Relaxed structures: Mo2N

Biaxial strain was applied to Mo2N in the (001) plane. Positive strain is tensile. The atoms and the rest of the lattice relaxed, so that the only stress is the imposed one.

Mo2N (I41/amd), -0.5% biaxial strain in the (001) plane, relaxed in PBEsol (VASP):
{"group": "I4_1/amd", "origin": 2, "cell": {"a": 4.195, "c": 7.999}, "sites": [["Mo", "8e", 0, 0.25, 0.1151], ["N", "4b", 0, 0.25, 0.375]]}

Mo2N (I41/amd), -1% biaxial strain in the (001) plane, relaxed in PBEsol (VASP):
{"group": "I4_1/amd", "origin": 2, "cell": {"a": 4.174, "c": 8.04}, "sites": [["Mo", "8e", 0, 0.25, 0.1157], ["N", "4b", 0, 0.25, 0.375]]}

Mo2N (I41/amd), -1.5% biaxial strain in the (001) plane, relaxed in PBEsol (VASP):
{"group": "I4_1/amd", "origin": 2, "cell": {"a": 4.153, "c": 8.079}, "sites": [["Mo", "8e", 0, 0.25, 0.1163], ["N", "4b", 0, 0.25, 0.375]]}

Mo2N (I41/amd), -1.5% biaxial strain in the (001) plane, other dimensions held, relaxed in PBEsol (VASP):
{"group": "I4_1/amd", "origin": 2, "cell": {"a": 4.153, "c": 7.958}, "sites": [["Mo", "8e", 0, 0.25, 0.1146], ["N", "4b", 0, 0.25, 0.375]]}
